Relaxed structures: ScCdInO4

In ScCdInO4, every Sc atom was replaced by Al or Y. Each began in the structure of ScCdInO4, and the atoms and the lattice relaxed within its symmetry.

ScCdInO4 (R3m), relaxed in LDA (VASP):
{"group": "R3m", "cell": {"a": 3.424, "c": 27.546}, "sites": [["Cd", "3a", 0, 0, 0.2243], ["In", "3a", 0, 0, 0.0059], ["O", "3a", 0, 0, 0.1159], ["O", "3a", 0, 0, 0.3022], ["O", "3a", 0, 0, 0.708], ["O", "3a", 0, 0, 0.8592], ["Sc", "3a", 0, 0, 0.7844]]}

AlCdInO4 (R3m), relaxed in LDA (VASP):
{"group": "R3m", "cell": {"a": 3.29, "c": 26.772}, "sites": [["Al", "3a", 0, 0, 0.2159], ["Cd", "3a", 0, 0, 0.7777], ["In", "3a", 0, 0, 0.9906], ["O", "3a", 0, 0, 0.1475], ["O", "3a", 0, 0, 0.286], ["O", "3a", 0, 0, 0.698], ["O", "3a", 0, 0, 0.8844]]}

YCdInO4 (R3m), held on the lattice of ScCdInO4, relaxed in LDA (VASP):
{"group": "R3m", "cell": {"a": 3.424, "c": 27.546}, "sites": [["Cd", "3a", 0, 0, 0.2283], ["In", "3a", 0, 0, 0.0059], ["O", "3a", 0, 0, 0.1073], ["O", "3a", 0, 0, 0.3033], ["O", "3a", 0, 0, 0.7048], ["O", "3a", 0, 0, 0.8644], ["Y", "3a", 0, 0, 0.786]]}
